Cubic LaCd2 from first principles

LaCd2 was modelled from LaIn2 (Fd-3m) by replacing In by Cd.

Method
Our DFT code relaxed the cell in r2SCAN, with our DFT code's soft PAW datasets, plane waves to 500 eV, Gaussian smearing of 0.1 eV. A copy was also relaxed with the hybrid HSE06 (our DFT code).

Computing times, on virtual CPUs of a shared AMD EPYC server
Method | k-points | One run
r2SCAN (our DFT code) | 8×8×8 | 39 s on 1 CPU
OFR2 (VASP) | 8×8×8 | not given
r2SCAN+SOC (our DFT code) | 8×8×8 | 39 s on 2 CPUs
HSE06 (our DFT code) | 7×7×7 | 42 s on 8 CPUs
One run is the wall time to compute the 6-atom cell from scratch, at fixed geometry with those k-points, plus any analysis of its bands, orbitals and charges, which differs between methods.

The plasma energy is the unscreened one, from the bands' slopes on the Fermi surface, which was sampled on a fine grid of its own, and not on the k-mesh. It is not the plasmon's energy, which is shifted by transitions between bands. Among metals that have been measured, Drude fits to optical data mostly come within 10% of such values for simple and noble metals. They are up to about 40% lower for transition metals and their compounds, and lower still for strongly correlated ones. The resistivity is only the part that phonons cause in a perfect, ordered crystal, by the Boltzmann equation with harmonic phonons and no thermal expansion. In tests, half of 74 compounds measured 1.1 to 2 times r2SCAN's value, or 1.2 to 2.1 times PBEsol's, in part from their defects. A quarter measured more, carbides often several times as much, and a few about a third less than was computed. HSE06 tends to make a metal's bands too wide and its moments too large, so a GGA is often nearer to measurement.

Structure
The crystal is cubic (Fd-3m). Its primitive cell in fractional coordinates:
a, b, c = 6.046, 6.046, 6.046 Å; α, β, γ = 60°, 60°, 60°
Cd 0.125 0.125 0.125
Cd 0.625 0.125 0.125
Cd 0.125 0.125 0.625
Cd 0.125 0.625 0.125
La 0.75 0.75 0.75
La 0.5 0.5 0.5

Properties
Formation energy (eV/atom): r2SCAN gives −0.391, HSE06 gives −0.392
Volume per atom (Å³): r2SCAN gives 26.05, HSE06 gives 26.43
Resistivity from phonons at 300 K (mean over directions), in μΩ cm: r2SCAN gives 40.5
Drude plasma energy (mean over directions), in eV: r2SCAN gives 3.84

It has no band gap in r2SCAN. It has none in HSE06 either.

Stability
At 0 K, r2SCAN finds no imaginary vibration in a supercell of 48 atoms.